Relaxed structures: Ni3Pd

Films of Ni3Pd with (100) faces were cut to different thicknesses. Each has the bulk's composition, and bare surfaces. The in-plane lattice was held at the bulk's, and all atoms relaxed.

The (100) surface of Ni3Pd (Pmmn), 4.2 Å film, spin-polarized, relaxed in PBE (VASP):
8
Lattice="5.143 0 0 0 4.4747 0 0 0 15.1034" pbc="T T F"
Pd 2.572 1.494 6.365
Ni 0 1.492 6.598
Ni 1.247 3.742 6.586
Ni 3.896 3.742 6.586
Ni 1.325 0.733 8.517
Ni 3.818 0.733 8.517
Ni 2.572 2.983 8.505
Pd 0 2.981 8.738

The (100) surface of Ni3Pd (Pmmn), 6.3 Å film, spin-polarized, relaxed in PBE (VASP):
12
Lattice="5.143 0 0 0 4.4747 0 0 0 17.2068" pbc="T T F"
Pd 2.572 1.523 6.442
Ni 0 1.434 6.565
Ni 1.273 3.758 6.551
Ni 3.87 3.758 6.551
Ni 1.318 0.724 8.603
Ni 3.826 0.724 8.603
Pd 0 2.964 8.603
Ni 2.572 3.007 8.603
Ni 0 1.434 10.642
Ni 1.273 3.758 10.656
Ni 3.87 3.758 10.656
Pd 2.572 1.523 10.765

The (100) surface of Ni3Pd (Pmmn), 8.4 Å film, spin-polarized, relaxed in PBE (VASP):
16
Lattice="5.143 0 0 0 4.4747 0 0 0 19.3103" pbc="T T F"
Pd 2.572 1.51 6.432
Ni 0 1.449 6.562
Ni 1.262 3.749 6.553
Ni 3.881 3.749 6.553
Ni 1.3 0.712 8.585
Ni 3.843 0.712 8.585
Pd 0 2.944 8.643
Ni 2.572 3.037 8.574
Ni 0 1.437 10.736
Pd 2.572 1.53 10.667
Ni 1.271 3.763 10.725
Ni 3.872 3.763 10.725
Ni 2.572 3.026 12.749
Ni 1.31 0.726 12.757
Ni 3.833 0.726 12.757
Pd 0 2.965 12.879
